Relaxed structures: AlGaAs2

One point defect at a time was put into AlGaAs2: Al vacancy (site 2 of 2); As vacancy (site 2 of 4); Ga-on-As antisite (site 2 of 4). The perfect cell has 32 atoms. Its lattice was held, and the atoms relaxed.

A neutral Al vacancy (site 2 of 2) in AlGaAs2 (Cm), 32-atom cell, relaxed in LDA (GPAW):
31
Lattice="7.9416 -0.0043 0.0008 3.9671 6.8798 0.0008 -1.9859 3.4428 13.0846" pbc="T T T"
Ga 3.973 2.294 0.042
Al 7.94 2.302 0.098
Al 5.964 5.725 0.098
Ga 9.917 5.725 0.089
As 3.972 2.293 2.487
As 7.95 2.486 2.549
As 6.128 5.642 2.549
As 9.764 5.637 2.543
Al 1.951 1.126 3.249
Ga 6.006 1.136 3.242
Ga 3.986 4.633 3.242
As 7.932 4.579 5.437
As 3.966 4.595 5.71
As 5.943 8.02 5.714
As 9.929 8.017 5.711
Al 3.97 2.292 6.514
Ga -0.002 2.367 6.494
Al 1.921 5.699 6.484
Ga 6.016 5.694 6.495
As 1.968 5.725 8.968
As 5.958 5.717 8.977
As 3.956 9.186 8.977
As 7.939 9.173 8.98
Al 3.956 4.584 9.824
Al 1.973 8.019 9.824
Ga 5.95 8.024 9.809
Ga -0.002 4.588 9.857
As -0.01 4.584 12.312
As 3.98 4.587 12.291
As 1.988 8.037 12.291
As 5.95 8.025 12.265

A neutral As vacancy (site 2 of 4) in AlGaAs2 (Cm), 32-atom cell, relaxed in LDA (GPAW):
31
Lattice="7.9416 -0.0043 0.0008 3.9671 6.8798 0.0008 -1.9859 3.4428 13.0846" pbc="T T T"
Ga 9.703 5.602 0.502
As 3.954 2.283 2.414
As 7.989 2.335 2.402
As 6.017 5.752 2.402
Al 8.182 4.724 3
Al 1.978 1.142 3.282
Ga 5.987 1.254 3.273
Ga 4.08 4.558 3.273
As 8.044 4.644 5.556
As 4.013 4.607 5.715
As 5.97 8.036 5.725
As 9.964 8.052 5.716
Al 3.991 2.304 6.528
Ga 0.036 2.37 6.516
Ga 6.038 5.725 6.517
Al 2.028 5.76 6.568
As 5.936 5.701 8.994
As 2.011 5.75 9.033
As 3.931 9.175 8.994
As 7.914 9.159 8.978
Ga 0.006 4.593 9.815
Ga 5.93 8.013 9.81
Al 3.956 4.531 9.893
Al 1.927 8.045 9.893
As -0.026 4.574 12.257
As 5.866 7.976 12.27
As 3.913 4.41 12.378
As 1.801 8.068 12.378
Ga 1.985 5.735 13.039
Al 5.886 5.67 13.039
Al 3.879 9.146 13.039

A neutral Ga-on-As antisite (site 2 of 4) in AlGaAs2 (Cm), 32-atom cell, spin-polarized, relaxed in LDA (GPAW):
32
Lattice="7.9416 -0.0043 0.0008 3.9671 6.8798 0.0008 -1.9859 3.4428 13.0846" pbc="T T T"
As 7.942 2.282 2.436
As 5.947 5.737 2.436
Ga 9.918 5.726 2.377
As 3.977 2.296 2.451
Al 1.987 1.147 3.275
Ga 5.957 1.129 3.329
Ga 3.956 4.594 3.329
Al 7.885 4.552 3.331
As 7.933 4.58 5.747
As 5.961 8.031 5.721
As 3.996 4.577 5.756
As 9.929 8.052 5.757
Al 1.993 5.74 6.528
Ga 0.019 2.297 6.577
Al 3.967 2.29 6.581
Ga 5.965 5.748 6.577
As 1.978 5.731 8.967
As 5.952 5.729 9.008
As 3.963 9.174 9.008
As 7.931 9.168 9.015
Ga 0.003 4.591 9.826
Al 3.953 4.592 9.802
Al 1.979 8.012 9.802
Ga 5.94 8.019 9.824
As 3.972 4.593 12.233
As 1.99 8.028 12.233
As 0.004 4.592 12.274
As 5.956 8.028 12.251
Ga 2 5.744 13.078
Al 5.949 5.739 13.063
Al 3.97 9.167 13.063
Ga 7.944 9.176 13.084
